Relaxed structures: Pb2TiSnO6

In Pb2TiSnO6, every Pb atom was replaced by Ca or Ba. Each began in the structure of Pb2TiSnO6, and the atoms and the lattice relaxed within its symmetry.

Ba2TiSnO6 (P4/mmm), held on the lattice of Pb2TiSnO6, relaxed in PBEsol (VASP):
{"group": "P4/mmm", "cell": {"a": 3.993, "c": 8.174}, "sites": [["Ba", "2g", 0, 0, 0.2575], ["O", "2e", 0, 0.5, 0.5], ["O", "2f", 0, 0.5, 0], ["O", "2h", 0.5, 0.5, 0.2596], ["Sn", "1c", 0.5, 0.5, 0], ["Ti", "1d", 0.5, 0.5, 0.5]]}
